Crystal record: Hf3VS8 (P2/m)

The starting structure is that of HfS2 (P-3m1), with 1/4 of the Hf replaced by V in one ordered arrangement.

How was it computed?
We optimised the atoms and lattice with plane-wave PBE+D3(BJ) in GPAW, keeping the symmetry.

Computing times, on virtual CPUs of a shared server
Method | k-points | One run
PBE+D3(BJ) (GPAW) | 6×9×3 | 3.3 min on 8 CPUs
One run is the wall time to compute the 12-atom cell from scratch, at fixed geometry with those k-points, plus any analysis of its bands, orbitals and charges, which differs between methods.

The density of states is a broadened average over interpolated bands, and can be 20% or more from the value at the Fermi level itself. The formation energy's elemental references include the S8 molecule. The spins were started parallel, and another order may lie lower.

Where are the atoms?
The crystal is monoclinic (P2/m). Its primitive cell in extended XYZ format, in Å:
12
Lattice="0 -0.008 6.1094 3.5206 0 0 0 11.3661 -0.0007" pbc="T T T"
S 1.76 4.302 0.916
S 0 1.496 2.037
S 1.76 9.872 1.016
S 0 7.118 1.953
S 0 4.24 4.156
S 1.76 1.486 5.092
S 0 9.862 4.072
S 1.76 7.056 5.192
V 0 5.683 0
Hf 0 0 0
Hf 1.76 -0.004 3.055
Hf 1.76 5.679 3.054

What does the calculation predict?
Method | Formation energy (eV/atom) | Spin moment per atom (μB) | Volume per atom (Å³) | Density of states within 0.4 eV of E_F (states/eV per atom)
PBE+D3(BJ) | −1.467 | 0.08 | 20.37 | 0.29

It has no band gap in PBE+D3(BJ), and the states at the Fermi level are mainly V d and S p.